Relaxed structures from a DFT study of interstitial Au in TiO2 (P42/mnm)

They can include metastable forms and reference structures, such as a clean host or a free molecule. Learned potentials proposed many of the starting structures, and made any amorphous part.

A periodic cell (AuO52Ti26, charge +2, net moment 1 μB), relaxed in DD-RSH-CAM:
79
Lattice="9.1927 0 -2.9531 0 4.5963 -8.8593 4.5963 9.1927 0" pbc="T T T"
O 8.312 5.545 -10.352
O 10.028 8.35 -10.354
Ti 11.71 11.491 -10.402
Ti 6.864 6.92 -10.345
O 10.04 12.683 -10.349
O 8.401 10.31 -10.233
Au 4.072 5.43 -8.869
O 1.419 6.022 -8.863
O 6.085 6.105 -8.865
O 3.126 7.84 -8.858
O 7.778 7.847 -8.853
Ti 4.533 9.152 -8.91
O 5.949 10.568 -8.867
O 10.659 10.608 -8.864
Ti 9.309 11.893 -8.857
O 7.571 12.43 -8.864
O 12.405 12.412 -8.86
Ti 9.197 4.674 -8.833
O 10.509 6.11 -8.831
Ti 9.153 9.014 -8.803
O 8.421 10.302 -7.523
O 5.451 3.49 -7.369
O 0.844 3.726 -7.371
O 8.294 5.529 -7.371
O 5.436 8.27 -7.375
O 3.736 10.1 -7.386
O 12.918 10.102 -7.38
Ti 6.867 6.883 -7.347
Ti 2.179 7.011 -7.334
O 10.049 8.33 -7.347
Ti 6.68 11.495 -7.344
Ti 11.725 11.513 -7.31
O 3.58 5.648 -6.953
O 3.131 3.187 -5.921
O 7.802 3.25 -5.873
Ti 4.629 4.596 -5.92
Ti 9.224 4.66 -5.936
O 6.037 5.958 -5.922
O 10.605 6.031 -5.907
O 3.106 7.899 -5.874
O 7.741 7.853 -5.914
Ti 4.625 9.113 -5.913
Ti 9.296 9.335 -5.895
O 5.977 10.581 -5.902
O 10.674 10.603 -5.87
Ti 2.368 2.324 -4.462
Ti 11.442 6.934 -4.454
Ti 6.963 6.989 -4.462
O 10.074 8.328 -4.478
O 8.309 10.123 -4.475
O 8.323 0.946 -4.417
Ti 6.874 2.372 -4.359
O 5.444 3.686 -4.398
O 0.859 3.768 -4.442
O 10.032 3.776 -4.41
O 3.707 5.524 -4.413
O 8.318 5.573 -4.423
Ti 2.37 6.901 -4.412
O 5.461 8.301 -4.428
O 1.316 1.484 -2.981
O 3.081 3.303 -2.998
Ti 4.539 4.615 -2.963
O 5.986 5.986 -2.969
O 10.645 6.01 -2.982
O 3.175 7.823 -2.962
O 7.745 7.804 -2.964
O 12.39 7.834 -2.978
Ti 9.157 0.113 -2.948
O 6.058 1.392 -2.942
O 7.756 3.301 -2.936
Ti 9.144 4.777 -2.935
Ti 4.594 9.231 -2.94
Ti 9.168 9.161 -2.943
O 3.599 1.074 -1.926
Ti 2.12 2.421 -1.558
O 5.431 3.687 -1.483
O 3.703 5.513 -1.481
Ti 6.67 6.865 -1.528
O 5.448 8.319 -1.496

A periodic cell (AuO52Ti26, charge +1), relaxed in DD-RSH-CAM:
79
Lattice="9.1927 0 -2.9531 0 4.5963 -8.8593 4.5963 9.1927 0" pbc="T T T"
O 8.388 5.57 -10.412
Ti 6.934 7.016 -10.417
O 10.016 8.341 -10.365
Ti 11.702 11.488 -10.419
O 10.041 12.726 -10.359
O 8.405 10.323 -10.245
O 6.411 5.989 -8.983
Ti 9.158 4.709 -8.851
O 1.394 6.025 -8.909
O 3.104 7.848 -8.861
O 7.779 7.914 -8.864
Ti 4.505 9.179 -8.945
O 5.932 10.557 -8.879
O 10.638 10.632 -8.889
Ti 9.302 11.969 -8.874
O 7.561 12.395 -8.867
O 12.394 12.416 -8.869
O 10.417 6.158 -8.783
Ti 9.166 9.056 -8.82
Au 4.51 5.643 -8.504
O 8.407 10.279 -7.497
O 0.837 3.709 -7.365
Ti 6.861 6.841 -7.388
Ti 2.156 6.939 -7.395
O 5.449 8.245 -7.411
O 10.075 8.359 -7.354
O 3.728 10.091 -7.397
O 12.904 10.067 -7.411
Ti 6.669 11.478 -7.364
O 5.462 3.43 -7.327
O 8.298 5.506 -7.336
Ti 11.71 11.495 -7.334
O 3.225 5.43 -6.983
Ti 4.545 4.626 -5.963
O 3.137 3.14 -5.913
O 7.819 3.213 -5.897
Ti 9.253 4.612 -5.923
O 6.001 5.973 -5.91
O 10.607 6.029 -5.921
O 3.14 7.829 -5.926
O 7.763 7.834 -5.936
Ti 4.627 9.07 -5.935
Ti 9.235 9.305 -5.895
O 5.969 10.553 -5.917
O 10.667 10.576 -5.87
Ti 2.319 2.34 -4.475
O 0.873 3.755 -4.466
Ti 6.973 6.967 -4.476
Ti 11.406 6.987 -4.485
O 10.067 8.32 -4.473
Ti 6.828 2.341 -4.419
O 5.43 3.687 -4.449
O 10.061 3.779 -4.419
O 3.691 5.518 -4.437
O 8.326 5.564 -4.442
Ti 2.323 6.917 -4.443
O 5.466 8.286 -4.447
O 8.297 10.111 -4.447
O 12.906 10.106 -4.439
Ti 9.172 0.084 -2.976
O 6.041 1.425 -2.956
O 1.317 1.462 -2.983
O 3.109 3.265 -3.011
O 7.783 3.305 -2.996
Ti 4.542 4.603 -3.002
Ti 9.208 4.747 -2.975
O 5.994 5.965 -2.984
O 10.653 6.015 -2.986
O 3.167 7.817 -2.974
O 7.732 7.808 -2.972
O 12.393 7.826 -2.99
Ti 4.595 9.227 -2.955
Ti 9.117 9.24 -2.893
O 3.591 1.034 -1.763
Ti 2.217 2.322 -1.545
O 5.442 3.673 -1.493
O 3.706 5.493 -1.51
Ti 6.709 6.853 -1.546
O 5.454 8.299 -1.523

A periodic cell (AuO52Ti26, charge +3), relaxed in DD-RSH-CAM:
79
Lattice="9.1927 0 -2.9531 0 4.5963 -8.8593 4.5963 9.1927 0" pbc="T T T"
O 8.382 5.49 -10.358
Ti 7.156 6.85 -10.385
O 10.107 12.854 -10.397
O 10.032 8.305 -10.328
O 8.307 10.1 -10.342
Ti 11.516 11.504 -10.34
Ti 4.609 4.208 -8.874
Ti 9.256 4.494 -8.853
O 6.234 5.855 -8.864
O 1.392 5.992 -8.868
O 10.61 5.984 -8.853
Au 4.611 6.899 -8.867
O 7.831 7.801 -8.861
O 2.988 7.939 -8.868
Ti 4.612 9.586 -8.855
O 10.594 10.63 -8.867
O 5.998 10.691 -8.871
O 7.821 12.293 -8.86
O 12.394 12.398 -8.86
Ti 9.201 9.288 -8.827
O 3.799 5.561 -7.602
O 0.917 3.695 -7.389
O 8.371 5.509 -7.382
Ti 11.49 6.917 -7.38
O 10.107 8.318 -7.395
O 8.311 10.081 -7.368
O 12.896 10.082 -7.374
Ti 11.593 11.432 -7.372
O 5.48 3.641 -7.346
Ti 7.146 6.925 -7.346
Ti 2.073 6.954 -7.339
O 5.612 8.469 -7.307
O 3.712 10.131 -7.334
Ti 6.931 11.484 -7.283
O 6.027 6.014 -5.959
O 3.2 7.753 -5.952
O 3.192 3.233 -5.927
O 7.791 3.196 -5.914
Ti 4.752 4.622 -5.881
Ti 9.19 4.587 -5.913
O 10.624 6.003 -5.912
O 7.854 7.77 -5.872
Ti 4.633 9.087 -5.939
Ti 9.272 9.207 -5.889
O 6.034 10.644 -5.871
O 10.632 10.592 -5.896
Ti 2.346 2.284 -4.451
Ti 11.413 6.941 -4.454
Ti 6.915 2.275 -4.428
O 0.911 3.709 -4.426
O 5.495 3.725 -4.448
O 10.043 3.689 -4.445
O 3.727 5.471 -4.425
O 8.31 5.488 -4.446
Ti 6.872 6.91 -4.42
O 5.486 8.279 -4.425
O 10.116 8.305 -4.449
O 8.332 10.109 -4.445
O 12.904 10.071 -4.429
O 1.369 1.428 -2.998
O 7.802 3.211 -2.973
Ti 4.465 4.57 -2.992
Ti 9.168 4.708 -2.971
O 10.614 5.993 -2.967
O 7.784 7.744 -2.999
O 3.188 7.797 -2.978
O 12.416 7.76 -2.957
Ti 4.542 9.18 -2.979
O 6.021 1.443 -2.921
O 3.193 3.181 -2.913
O 6.028 5.964 -2.947
Ti 9.181 9.302 -2.932
O 3.61 0.723 -1.563
Ti 6.884 6.904 -1.586
Ti 2.074 2.274 -1.523
O 3.743 5.552 -1.525
O 5.508 8.308 -1.505
O 5.425 3.637 -1.269
Ti 4.623 9.109 -0.043

A periodic cell (AuO52Ti26, charge +4, atomic moments summing to 0.9 μB), relaxed in r2SCAN:
79
Lattice="9.1927 0 -2.9531 0 4.5963 -8.8593 4.5963 9.1927 0" pbc="T T T"
O 8.312 5.476 -10.367
O 10.072 8.297 -10.378
Ti 6.946 6.858 -10.308
O 8.302 10.113 -10.285
Ti 11.514 11.463 -10.276
O 10.128 12.853 -10.325
O 1.334 6.063 -9.019
Ti 9.195 4.599 -8.854
O 6.004 5.993 -8.854
O 10.583 6.005 -8.871
O 7.806 7.778 -8.854
Ti 4.697 9.221 -8.88
O 5.999 10.623 -8.856
Ti 4.718 4.519 -8.821
O 3.293 7.771 -8.8
Ti 9.213 9.104 -8.822
O 10.626 10.566 -8.811
O 7.834 12.375 -8.842
O 12.406 12.377 -8.833
Ti 4.604 13.586 -8.791
O 0.93 3.69 -7.35
O 3.65 5.471 -7.431
O 8.272 5.496 -7.398
Ti 2.292 6.944 -7.365
Ti 6.821 6.929 -7.371
Ti 11.481 6.922 -7.426
O 5.522 8.327 -7.364
O 10.099 8.293 -7.363
O 3.699 10.089 -7.389
O 8.276 10.054 -7.39
Ti 11.508 11.434 -7.381
Ti 6.977 11.452 -7.378
O 5.552 3.717 -7.323
O 12.919 10.084 -7.329
Ti 9.197 4.795 -5.955
O 10.505 10.61 -5.951
O 3.197 3.196 -5.898
Ti 4.489 4.669 -5.939
O 5.964 6.006 -5.91
O 10.565 6.06 -5.912
O 3.172 7.816 -5.942
O 7.799 7.758 -5.896
Ti 9.099 9.161 -5.877
Ti 4.593 9.28 -5.931
O 5.992 10.603 -5.898
O 7.868 3.123 -5.735
O 5.497 8.267 -4.47
Ti 2.254 2.34 -4.44
Ti 6.46 2.271 -4.401
Au 9.197 2.296 -4.423
O 0.888 3.715 -4.389
O 5.428 3.751 -4.44
O 10.306 3.906 -4.424
O 3.667 5.528 -4.432
O 8.271 5.484 -4.423
Ti 6.863 6.845 -4.443
Ti 11.493 6.894 -4.421
O 10.127 8.307 -4.438
O 12.686 9.879 -4.422
O 8.287 10.068 -4.405
O 3.276 3.196 -3.018
O 7.754 3.2 -2.996
O 3.235 7.733 -2.955
O 7.808 7.768 -2.959
Ti 4.621 9.002 -3.018
Ti 9.195 9.082 -2.967
O 1.446 1.391 -2.899
O 5.921 1.396 -2.874
Ti 4.597 4.712 -2.929
Ti 9.183 4.783 -2.876
O 5.987 6.018 -2.936
O 10.563 6.054 -2.937
O 12.424 7.727 -2.934
O 3.769 0.842 -1.451
Ti 2.737 2.322 -1.487
O 5.509 3.717 -1.492
O 3.666 5.48 -1.454
O 5.528 8.3 -1.469
Ti 6.937 6.942 -1.447

A periodic cell (AuO52Ti26, charge +4, atomic moments summing to 0.9 μB), relaxed in r2SCAN:
79
Lattice="9.1927 0 -2.9531 0 4.5963 -8.8593 4.5963 9.1927 0" pbc="T T T"
O 8.267 5.463 -10.356
O 8.237 10.072 -10.393
Ti 6.967 6.859 -10.346
O 10.14 8.317 -10.291
Ti 11.409 11.53 -10.34
O 10.11 12.928 -10.33
Ti 4.576 4.685 -8.9
O 5.983 6.01 -8.863
O 10.497 6.018 -8.917
O 7.785 7.796 -8.864
Ti 4.591 9.192 -8.864
Ti 9.077 9.266 -8.899
O 5.978 10.605 -8.885
O 10.552 10.606 -8.877
O 7.759 12.416 -8.907
O 12.386 12.36 -8.862
Ti 9.088 4.572 -8.84
O 1.425 5.973 -8.824
O 3.204 7.785 -8.848
Ti 4.601 13.701 -8.836
O 0.897 3.701 -7.375
O 5.488 3.675 -7.437
O 8.278 5.478 -7.367
Ti 2.305 6.844 -7.4
Ti 6.841 6.932 -7.409
Ti 11.055 6.867 -7.371
O 5.477 8.313 -7.352
O 10.022 8.348 -7.407
O 3.667 10.1 -7.412
O 8.258 10.128 -7.397
O 12.857 10.085 -7.39
Ti 11.447 11.444 -7.413
Ti 6.869 11.519 -7.443
O 3.719 5.491 -7.342
Ti 4.609 4.407 -5.986
O 7.866 7.798 -5.985
Ti 4.589 9.394 -5.973
O 3.226 3.138 -5.923
O 7.801 3.176 -5.924
Ti 9.189 4.484 -5.931
O 6.035 5.992 -5.863
Ti 9.189 9.305 -5.895
O 10.577 10.618 -5.901
O 5.961 10.658 -5.925
O 10.513 5.997 -5.839
O 3.264 7.724 -5.745
O 0.927 3.715 -4.452
Ti 7.325 6.925 -4.457
O 10.098 8.316 -4.457
O 8.293 0.927 -4.389
Ti 2.293 2.301 -4.439
Ti 6.927 2.348 -4.417
O 5.519 3.707 -4.436
O 10.119 3.666 -4.428
O 3.486 5.284 -4.433
O 8.358 5.445 -4.419
Au 4.592 6.894 -4.434
Ti 11.536 6.851 -4.418
O 5.699 8.507 -4.435
O 8.257 10.079 -4.422
O 5.922 6.068 -3.123
O 5.991 1.433 -2.963
O 1.36 1.461 -2.951
O 10.592 5.996 -2.96
O 3.152 7.8 -3.004
O 12.393 7.782 -2.961
Ti 9.287 9.222 -2.985
O 3.223 3.133 -2.948
O 7.823 3.187 -2.948
Ti 4.596 4.393 -2.902
Ti 9.296 4.526 -2.922
O 7.88 7.775 -2.906
Ti 4.571 9.384 -2.89
O 3.69 0.901 -1.498
O 5.517 3.694 -1.457
O 3.709 5.476 -1.518
Ti 6.877 6.951 -1.477
O 5.467 8.302 -1.532
Ti 2.307 2.272 -1.434

A periodic cell (AuO52Ti26, charge +2, atomic moments summing to 0.9 μB), relaxed in r2SCAN:
79
Lattice="9.1927 0 -2.9531 0 4.5963 -8.8593 4.5963 9.1927 0" pbc="T T T"
O 8.245 5.472 -10.358
O 8.294 10.058 -10.355
Ti 6.869 6.9 -10.282
O 10.128 8.298 -10.31
Ti 11.414 11.5 -10.348
O 10.112 12.95 -10.34
Ti 9.109 4.656 -8.893
O 1.335 6.008 -8.85
O 5.991 5.975 -8.858
O 7.802 7.778 -8.884
Ti 9.16 9.195 -8.87
O 10.545 10.61 -8.887
O 12.349 12.372 -8.892
Ti 4.633 4.553 -8.828
O 10.513 6.011 -8.847
O 3.199 7.719 -8.827
Ti 4.615 9.174 -8.803
O 5.951 10.581 -8.836
O 7.781 12.353 -8.838
O 5.418 3.62 -7.385
O 0.878 3.712 -7.385
O 3.566 5.386 -7.398
O 8.285 5.449 -7.371
Ti 2.339 6.837 -7.373
Ti 11.382 6.891 -7.387
O 5.509 8.324 -7.35
O 10.128 8.369 -7.391
O 3.585 10.042 -7.417
O 8.245 10.09 -7.414
O 12.798 10.09 -7.38
Ti 6.792 11.525 -7.428
Ti 11.47 11.495 -7.427
Ti 6.899 6.909 -7.35
O 5.812 5.878 -6.317
Ti 9.237 4.448 -5.98
Ti 9.207 9.396 -5.989
O 3.161 3.108 -5.898
O 7.808 3.161 -5.936
Ti 4.427 4.483 -5.9
O 3.19 7.722 -5.876
O 7.997 7.759 -5.925
Ti 4.504 9.207 -5.894
O 5.906 10.591 -5.921
O 10.571 10.654 -5.886
O 10.366 6.119 -5.787
O 0.914 3.687 -4.468
Ti 2.195 2.18 -4.449
Ti 6.953 2.322 -4.429
O 5.493 3.73 -4.424
O 10.149 3.688 -4.433
O 8.212 5.264 -4.43
O 3.548 5.401 -4.39
Au 6.041 6.385 -4.407
Ti 11.689 6.861 -4.428
Ti 8.786 7.005 -4.428
O 5.418 8.389 -4.442
O 10.119 8.364 -4.431
O 8.247 10.084 -4.434
O 12.823 10.066 -4.42
O 10.36 6.127 -3.08
O 5.972 1.461 -2.973
O 3.176 3.094 -2.955
O 3.221 7.719 -2.971
Ti 4.577 9.194 -2.959
O 1.328 1.402 -2.941
O 7.811 3.163 -2.934
Ti 4.498 4.431 -2.921
Ti 9.238 4.449 -2.896
O 12.41 7.742 -2.947
O 7.986 7.767 -2.942
Ti 9.198 9.403 -2.882
O 5.797 5.877 -2.498
Ti 6.941 6.907 -1.493
O 5.521 8.335 -1.491
O 3.652 0.877 -1.436
Ti 2.277 2.283 -1.433
O 5.421 3.605 -1.43
O 3.546 5.355 -1.43
Ti 4.611 9.198 -0.028
